Y2ScAl2In3N8 (Cmm2)

This crystal was modelled from Y2Sc3In3N8 (Cmm2; itself made from YSc3N4 by substitution) by replacing 66.7% of the Sc by Al in an ordered pattern.

We optimised the atoms and lattice with plane-wave PBE, keeping the symmetry. For comparison we relaxed it with the machine-learned potential PET-OMAD-S and r2SCAN.

Computing times, on virtual CPUs of a shared Intel Xeon (Granite Rapids) server
Method | k-points | One run
PBE | 5×5×4 | 95 s on 1 CPU
r2SCAN | 5×5×4 | 2.4 min on 2 CPUs
PET-OMAD-S | n/a | under 1 s on 1 CPU
One run is the wall time to compute the 16-atom cell from scratch, at fixed geometry with those k-points, plus any analysis of its bands, orbitals and charges, which differs between methods.

A machine-learned potential finds that this structure, once disturbed, distorts and gains at least 21 meV per atom.

The crystal is orthorhombic (Cmm2). Its primitive cell in POSCAR format:
Y2ScAl2In3N8
1.0
3.2599 -4.5731 0
3.2599 4.5731 0
0 0 6.617
N Al Sc Y In
8 2 1 2 3
Direct
0.7418 0.7418 0.7581
0.7434 0.2566 0.9639
0.7435 0.7435 0.2432
0.2566 0.7434 0.9639
0.2565 0.2565 0.2432
0.243 0.757 0.5283
0.2582 0.2582 0.7581
0.757 0.243 0.5283
0.5 0 0.7575
0 0.5 0.7575
0.5 0.5 0.9873
0 0 0.9944
0.5 0.5 0.5047
0.5 0 0.2485
0 0.5 0.2485
0 0 0.5143

Y has 6 N at 2.30 to 2.36 Å; Sc has 6 N at 2.19 to 2.32 Å; Al has 6 N at 2.13 to 2.29 Å.

At 0 K, PBE finds it unstable, with imaginary vibration at the zone centre (down to 224i cm⁻¹).

Band gap (eV): PBE gives 0.23, r2SCAN gives 0.86
Formation energy (eV/atom): PBE gives −0.655, PET-OMAD-S gives −0.846, r2SCAN gives −0.901
Volume per atom (Å³): PBE gives 12.33, PET-OMAD-S gives 11.93, r2SCAN gives 12.08

The PBE gap is so narrow that the bands may be crossed or inverted.